Relaxed structures: PtHg2GaPb2

In PtHg2GaPb2, one Ga atom in 4 was replaced by Al, Zn or Ge. All runs used one cell of 24 atoms, in which the atoms and the lattice relaxed.

PtHg2GaPb2 (R-3m), relaxed in PBE:
{"group": "R-3m", "cell": {"a": 4.739, "c": 24.297}, "sites": [["Ga", "3b", 0, 0, 0.5], ["Hg", "6c", 0, 0, 0.1234], ["Pb", "6c", 0, 0, 0.3749], ["Pt", "3a", 0, 0, 0]]}

Al substituting for Ga in PtHg2GaPb2 (R-3m), 1 in 4, relaxed in PBE:
{"group": "R-3m", "cell": {"a": 9.463, "c": 24.207}, "sites": [["Al", "3a", 0, 0, 0], ["Ga", "9e", 0, 0.5, 0], ["Hg", "6c", 0, 0, 0.3755], ["Hg", "18h", 0.0065, 0.5032, 0.6241], ["Pb", "6c", 0, 0, 0.125], ["Pb", "18h", 0.0005, 0.5003, 0.8754], ["Pt", "3b", 0, 0, 0.5], ["Pt", "9d", 0, 0.5, 0.5]]}

Zn substituting for Ga in PtHg2GaPb2 (R-3m), 1 in 4, relaxed in PBE:
{"group": "R-3m", "cell": {"a": 9.446, "c": 24.233}, "sites": [["Ga", "9d", 0, 0.5, 0.5], ["Hg", "6c", 0, 0, 0.1232], ["Hg", "18h", 0.0054, 0.5027, 0.1242], ["Pb", "6c", 0, 0, 0.3764], ["Pb", "18h", 0.0011, 0.5006, 0.3752], ["Pt", "3a", 0, 0, 0], ["Pt", "9e", 0, 0.5, 0], ["Zn", "3b", 0, 0, 0.5]]}

Ge substituting for Ga in PtHg2GaPb2 (R-3m), 1 in 4, relaxed in PBE:
{"group": "R-3m", "cell": {"a": 9.475, "c": 24.314}, "sites": [["Ga", "9e", 0, 0.5, 0], ["Ge", "3a", 0, 0, 0], ["Hg", "6c", 0, 0, 0.3761], ["Hg", "18h", 0.0012, 0.5006, 0.3765], ["Pb", "6c", 0, 0, 0.1246], ["Pb", "18h", 0.0001, 0.5, 0.1249], ["Pt", "3b", 0, 0, 0.5], ["Pt", "9d", 0, 0.5, 0.5]]}
